Crystal record: YScZr (I4mm)

The starting structure is a calculated one from the Alexandria database (agm003159960).

Structure relaxed by PBEsol in our DFT code. Relaxed separately: the machine-learned potential SevenNet-l3i5.

Computing times, on virtual CPUs of a shared AMD EPYC server
Method | k-points | One run
PBEsol (our DFT code) | 10×10×10 | 20 s on 1 CPU
r2SCAN (our DFT code) | 10×10×10 | 40 s on 1 CPU
MS-PBEl (VASP) | 10×10×10 | not given
HSE06 (our DFT code) | 8×8×8 | 90 s on 2 CPUs
SevenNet-l3i5 | n/a | under 1 s on 1 CPU
One run is the wall time to compute the 3-atom cell from scratch, at fixed geometry with those k-points, plus any analysis of its bands, orbitals and charges, which differs between methods.

The plasma energy is the unscreened one, from the bands' slopes on the Fermi surface, which was sampled on a fine grid of its own, and not on the k-mesh. It is not the plasmon's energy, which is shifted by transitions between bands. Among metals that have been measured, Drude fits to optical data mostly come within 10% of such values for simple and noble metals. They are up to about 40% lower for transition metals and their compounds, and lower still for strongly correlated ones. The mean over directions is a root mean square. The product ρλ of resistivity and mean free path follows from the Fermi surface alone, which was sampled on a fine grid of its own, and not on the k-mesh. It assumes one mean free path λ for all electrons, and gives neither ρ nor λ by itself. The smaller it is, the less resistivity a thin film's or wire's surfaces add. As a guide to real films it is rough: among metals that have been measured, fits to resistivity against thickness match it for some, and are larger for most, at times tenfold. The mean over directions is a harmonic one, and can be far from the value in any one direction: here the values in the basal plane and along c differ by a factor of up to 1.6.

The crystal is tetragonal (I4mm). Its primitive cell in POSCAR format:
YScZr
1.0
0 -3.2747 0
-3.2747 0 0
1.6374 -1.6374 -7.0475
Sc Y Zr
1 1 1
Direct
0.3158 0.6842 0.3684
0.9994 0.0006 0.0012
0.6671 0.3329 0.6657

Property | PBEsol | SevenNet-l3i5
Formation energy (eV/atom) | 0.065 | 0.058
Volume per atom (Å³) | 25.19 | 26.39
Drude plasma energy (mean over directions), in eV | 3.43 | n/a
Resistivity times mean free path, ρλ (mean over directions), in 10⁻¹⁶ Ω m² | 11.8 | n/a

It has no band gap in PBEsol, and the states at the Fermi level are mainly Y d, Zr d and Sc d. It has none in HSE06 either. RPA@r2SCAN in the program VASP has no result, as it didn't converge within the allowed steps.

At 0 K, PBEsol finds no imaginary vibration in a supercell of 192 atoms, though r2SCAN in our DFT code finds an imaginary vibration in a supercell of 192 atoms, which may only come from too few k-points. In PBEsol it is unstable against its elements.